Relaxed structures: NbPtS4

In NbPtS4, every Pt atom was replaced by Zr, Sn or Hf. Each began in the structure of NbPtS4, and the atoms and the lattice relaxed within its symmetry.

NbPtS4 (P2/m), relaxed in r2SCAN+D3(BJ) (our DFT code):
{"group": "P2/m", "cell": {"a": 5.617, "b": 3.512, "c": 6.002, "beta": 90.55}, "sites": [["Nb", "1a", 0, 0, 0], ["Pt", "1f", 0, 0.5, 0.5], ["S", "2m", 0.2399, 0, 0.6619], ["S", "2n", 0.2531, 0.5, 0.1759]]}

NbPtS4 (P2/m), relaxed in optB88-vdW (CP2K):
{"group": "P2/m", "cell": {"a": 5.644, "b": 3.546, "c": 6.051, "beta": 90.56}, "sites": [["Nb", "1a", 0, 0, 0], ["Pt", "1f", 0, 0.5, 0.5], ["S", "2m", 0.2437, 0, 0.6631], ["S", "2n", 0.2563, 0.5, 0.1742]]}

ZrNbS4 (P2/m), relaxed in rVV10 (VASP):
{"group": "P2/m", "cell": {"a": 5.859, "b": 3.537, "c": 6.163, "beta": 90.29}, "sites": [["Nb", "1a", 0, 0, 0], ["S", "2m", 0.26, 0, 0.3245], ["S", "2n", 0.2569, 0.5, 0.8419], ["Zr", "1f", 0, 0.5, 0.5]]}

ZrNbS4 (P2/m), relaxed in HSE06+D3(BJ) (our DFT code):
{"group": "P2/m", "cell": {"a": 5.637, "b": 3.43, "c": 5.997, "beta": 90.35}, "sites": [["Nb", "1a", 0, 0, 0], ["S", "2m", 0.2684, 0, 0.3236], ["S", "2n", 0.2647, 0.5, 0.8423], ["Zr", "1f", 0, 0.5, 0.5]]}

ZrNbS4 (P2/m), relaxed in optB88-vdW (CP2K):
{"group": "P2/m", "cell": {"a": 5.869, "b": 3.516, "c": 6.126, "beta": 90.3}, "sites": [["Nb", "1a", 0, 0, 0], ["S", "2m", 0.2598, 0, 0.3252], ["S", "2n", 0.2568, 0.5, 0.8416], ["Zr", "1f", 0, 0.5, 0.5]]}

NbSnS4 (P2/m), relaxed in r2SCAN+D3(BJ) (our DFT code):
{"group": "P2/m", "cell": {"a": 5.755, "b": 3.532, "c": 6.436, "beta": 90.65}, "sites": [["Nb", "1a", 0, 0, 0], ["S", "2m", 0.2484, 0, 0.3153], ["S", "2n", 0.2479, 0.5, 0.8428], ["Sn", "1f", 0, 0.5, 0.5]]}

NbSnS4 (P2/m), relaxed in rVV10 (VASP):
{"group": "P2/m", "cell": {"a": 5.69, "b": 3.603, "c": 6.582, "beta": 90.71}, "sites": [["Nb", "1a", 0, 0, 0], ["S", "2m", 0.256, 0, 0.3092], ["S", "2n", 0.2527, 0.5, 0.8475], ["Sn", "1f", 0, 0.5, 0.5]]}

NbSnS4 (P2/m), relaxed in HSE06+D3(BJ) (our DFT code):
{"group": "P2/m", "cell": {"a": 5.557, "b": 3.456, "c": 6.377, "beta": 90.85}, "sites": [["Nb", "1a", 0, 0, 0], ["S", "2m", 0.2571, 0, 0.3166], ["S", "2n", 0.2577, 0.5, 0.8431], ["Sn", "1f", 0, 0.5, 0.5]]}

NbSnS4 (P2/m), relaxed in optB88-vdW (CP2K):
{"group": "P2/m", "cell": {"a": 5.682, "b": 3.603, "c": 6.575, "beta": 90.67}, "sites": [["Nb", "1a", 0, 0, 0], ["S", "2m", 0.257, 0, 0.3074], ["S", "2n", 0.2531, 0.5, 0.8489], ["Sn", "1f", 0, 0.5, 0.5]]}

HfNbS4 (P2/m), relaxed in r2SCAN+D3(BJ) (our DFT code):
{"group": "P2/m", "cell": {"a": 5.868, "b": 3.481, "c": 6.074, "beta": 90.35}, "sites": [["Hf", "1f", 0, 0.5, 0.5], ["Nb", "1a", 0, 0, 0], ["S", "2m", 0.2542, 0, 0.3277], ["S", "2n", 0.2525, 0.5, 0.8388]]}

HfNbS4 (P2/m), relaxed in rVV10 (VASP):
{"group": "P2/m", "cell": {"a": 5.862, "b": 3.522, "c": 6.138, "beta": 90.27}, "sites": [["Hf", "1f", 0, 0.5, 0.5], ["Nb", "1a", 0, 0, 0], ["S", "2m", 0.2577, 0, 0.3277], ["S", "2n", 0.2562, 0.5, 0.8387]]}

HfNbS4 (P2/m), relaxed in HSE06+D3(BJ) (our DFT code):
{"group": "P2/m", "cell": {"a": 5.657, "b": 3.422, "c": 5.982, "beta": 90.32}, "sites": [["Hf", "1f", 0, 0.5, 0.5], ["Nb", "1a", 0, 0, 0], ["S", "2m", 0.2659, 0, 0.3259], ["S", "2n", 0.2636, 0.5, 0.8398]]}

HfNbS4 (P2/m), relaxed in optB88-vdW (CP2K):
{"group": "P2/m", "cell": {"a": 5.873, "b": 3.498, "c": 6.096, "beta": 90.28}, "sites": [["Hf", "1f", 0, 0.5, 0.5], ["Nb", "1a", 0, 0, 0], ["S", "2m", 0.2563, 0, 0.3291], ["S", "2n", 0.2559, 0.5, 0.8376]]}

NbSnS4 (P2/m), held on the lattice of NbPtS4, relaxed in r2SCAN+D3(BJ) (our DFT code):
{"group": "P2/m", "cell": {"a": 5.618, "b": 3.512, "c": 6.001, "beta": 90.52}, "sites": [["Nb", "1a", 0, 0, 0], ["S", "2m", 0.2634, 0, 0.6822], ["S", "2n", 0.262, 0.5, 0.1597], ["Sn", "1f", 0, 0.5, 0.5]]}

NbSnS4 (P2/m), held on the lattice of NbPtS4, relaxed in rVV10 (VASP):
{"group": "P2/m", "cell": {"a": 5.585, "b": 3.569, "c": 6.112, "beta": 90.48}, "sites": [["Nb", "1a", 0, 0, 0], ["S", "2m", 0.2696, 0, 0.6868], ["S", "2n", 0.266, 0.5, 0.1569], ["Sn", "1f", 0, 0.5, 0.5]]}

NbSnS4 (P2/m), held on the lattice of NbPtS4, relaxed in HSE06+D3(BJ) (our DFT code):
{"group": "P2/m", "cell": {"a": 5.398, "b": 3.464, "c": 5.902, "beta": 90.72}, "sites": [["Nb", "1a", 0, 0, 0], ["S", "2m", 0.2733, 0, 0.682], ["S", "2n", 0.2729, 0.5, 0.1587], ["Sn", "1f", 0, 0.5, 0.5]]}

NbSnS4 (P2/m), held on the lattice of NbPtS4, relaxed in optB88-vdW (CP2K):
{"group": "P2/m", "cell": {"a": 5.645, "b": 3.545, "c": 6.05, "beta": 90.56}, "sites": [["Nb", "1a", 0, 0, 0], ["S", "2m", 0.2696, 0, 0.6872], ["S", "2n", 0.2653, 0.5, 0.1566], ["Sn", "1f", 0, 0.5, 0.5]]}
